Relaxed structures: CaSn2S3

In CaSn2S3, every Ca atom was replaced by Mg, Sr or Ba. Each began in the structure of CaSn2S3, and the atoms and the lattice relaxed within its symmetry.

CaSn2S3 (P-3m1), relaxed in TM (VASP):
{"group": "P-3m1", "cell": {"a": 4.059, "c": 10.09}, "sites": [["Ca", "1a", 0, 0, 0], ["S", "1b", 0, 0, 0.5], ["S", "2d", "1/3", "2/3", 0.8404], ["Sn", "2d", "1/3", "2/3", 0.3326]]}

MgSn2S3 (P-3m1), relaxed in PBEsol (VASP):
{"group": "P-3m1", "cell": {"a": 3.936, "c": 9.766}, "sites": [["Mg", "1a", 0, 0, 0], ["S", "1b", 0, 0, 0.5], ["S", "2d", "1/3", "2/3", 0.8581], ["Sn", "2d", "1/3", "2/3", 0.324]]}

MgSn2S3 (P-3m1), relaxed in TM (VASP):
{"group": "P-3m1", "cell": {"a": 3.925, "c": 9.867}, "sites": [["Mg", "1a", 0, 0, 0], ["S", "1b", 0, 0, 0.5], ["S", "2d", "1/3", "2/3", 0.8596], ["Sn", "2d", "1/3", "2/3", 0.324]]}

SrSn2S3 (P-3m1), relaxed in PBEsol (VASP):
{"group": "P-3m1", "cell": {"a": 4.138, "c": 10.141}, "sites": [["S", "1b", 0, 0, 0.5], ["S", "2d", "1/3", "2/3", 0.8283], ["Sn", "2d", "1/3", "2/3", 0.3381], ["Sr", "1a", 0, 0, 0]]}

SrSn2S3 (P-3m1), relaxed in TM (VASP):
{"group": "P-3m1", "cell": {"a": 4.155, "c": 10.192}, "sites": [["S", "1b", 0, 0, 0.5], ["S", "2d", "1/3", "2/3", 0.8278], ["Sn", "2d", "1/3", "2/3", 0.339], ["Sr", "1a", 0, 0, 0]]}

BaSn2S3 (P-3m1), unstable to distortion according to a learned potential, relaxed in PBEsol (VASP):
{"group": "P-3m1", "cell": {"a": 4.218, "c": 10.324}, "sites": [["Ba", "1a", 0, 0, 0], ["S", "1b", 0, 0, 0.5], ["S", "2d", "1/3", "2/3", 0.816], ["Sn", "2d", "1/3", "2/3", 0.3442]]}

BaSn2S3 (P-3m1), unstable to distortion according to a learned potential, relaxed in TM (VASP):
{"group": "P-3m1", "cell": {"a": 4.245, "c": 10.375}, "sites": [["Ba", "1a", 0, 0, 0], ["S", "1b", 0, 0, 0.5], ["S", "2d", "1/3", "2/3", 0.8149], ["Sn", "2d", "1/3", "2/3", 0.3447]]}

SrSn2S3 (P-3m1), held on the lattice of CaSn2S3, relaxed in r2SCAN (VASP):
{"group": "P-3m1", "cell": {"a": 4.095, "c": 10.108}, "sites": [["S", "1b", 0, 0, 0.5], ["S", "2d", "1/3", "2/3", 0.8282], ["Sn", "2d", "1/3", "2/3", 0.3382], ["Sr", "1a", 0, 0, 0]]}

SrSn2S3 (P-3m1), held on the lattice of CaSn2S3, relaxed in PBEsol (VASP):
{"group": "P-3m1", "cell": {"a": 4.049, "c": 10.004}, "sites": [["S", "1b", 0, 0, 0.5], ["S", "2d", "1/3", "2/3", 0.8281], ["Sn", "2d", "1/3", "2/3", 0.3382], ["Sr", "1a", 0, 0, 0]]}

SrSn2S3 (P-3m1), held on the lattice of CaSn2S3, relaxed in TM (VASP):
{"group": "P-3m1", "cell": {"a": 4.061, "c": 10.075}, "sites": [["S", "1b", 0, 0, 0.5], ["S", "2d", "1/3", "2/3", 0.8275], ["Sn", "2d", "1/3", "2/3", 0.3391], ["Sr", "1a", 0, 0, 0]]}
